TaVSn2 (I4mm)

TaVSn2 was built from VSn (I4/mmm) by replacing 50% of the V by Ta in an ordered pattern.

How was it computed?
The geometry is from r2SCAN (our DFT code, 500 eV cutoff) under symmetry constraints. Values from the hybrid HSE06 (our DFT code) and PBEsol (our DFT code) follow a separate relaxation.

Computing times, on virtual CPUs of a shared Intel Xeon server
Method | k-points | One run
r2SCAN (our DFT code) | 12×12×12 | 2.7 min on 1 CPU
r2SCAN (VASP) | 12×12×12 | not given
PBEsol (our DFT code) | 12×12×12 | 1.8 min on 1 CPU
MS-B86bl (VASP) | 12×12×12 | not given
r2SCAN+rVV10+SOC (our DFT code) | 12×12×12 | 3.5 min on 2 CPUs
HSE06 (our DFT code) | 10×10×10 | 1.8 min on 8 CPUs
HISS (our DFT code) | 10×10×10 | 1.8 min on 8 CPUs
PBEsol+DMFT (w2dynamics) | 12×12×12 | not given
One run is the wall time to compute the 4-atom cell from scratch, at fixed geometry with those k-points, plus any analysis of its bands, orbitals and charges, which differs between methods. DMFT's k-points and times are for primitive cells, which can have fewer atoms, and one run covers its bands and all the iterations of its loop.

HSE06 tends to make a metal's bands too wide and its moments too large, so a GGA is often nearer to measurement. The density of states is a broadened average over interpolated bands, and can be 20% or more from the value at the Fermi level itself.

What does the calculation predict?
Property | Method and value
Formation energy (eV/atom) | r2SCAN gives 0.038, HSE06 gives −0.005, PBEsol gives 0.000
Volume per atom (Å³) | r2SCAN gives 20.76, HSE06 gives 20.58, PBEsol gives 20.34
Bulk modulus (GPa) | PBEsol gives 111
Density of states at E_F (states/eV per atom) | r2SCAN gives 0.82, HSE06 gives 0.63, PBEsol gives 0.85
Shear modulus (GPa) | PBEsol gives 48
Debye temperature from elasticity (K) | PBEsol gives 272

It has no band gap in r2SCAN, and the states at the Fermi level are mainly V d and Ta d. It has none in HSE06 or HISS either. The hybrid HISS in our DFT code disagrees on the density of states at E_F, giving 0.39 states/eV per atom. Dynamical mean-field theory (PBEsol+DMFT in w2dynamics; U = 4.9 eV and J = 0.64 eV on V d) describes the paramagnet at 600 K. Such results depend on U and J. The paramagnet is a Fermi liquid. It has a mass enhancement of 1.2 and no large unscreened d moment.

What is known of its stability?
At 0 K, r2SCAN finds no imaginary vibration at the zone centre. In r2SCAN it is unstable against its elements.

Where are the atoms?
The crystal is tetragonal (I4mm). Its primitive cell in JSON:
{"lattice_angstrom": [[0.0, 3.3236, 0.0], [3.3236, 0.0, 0.0], [1.6618, 1.6618, -7.5159]], "species": ["Ta", "V", "Sn", "Sn"], "fractional": [[0.2087, 0.2087, 0.5827], [0.7954, 0.7954, 0.4092], [0.4024, 0.4024, 0.1952], [0.5935, 0.5935, 0.813]]}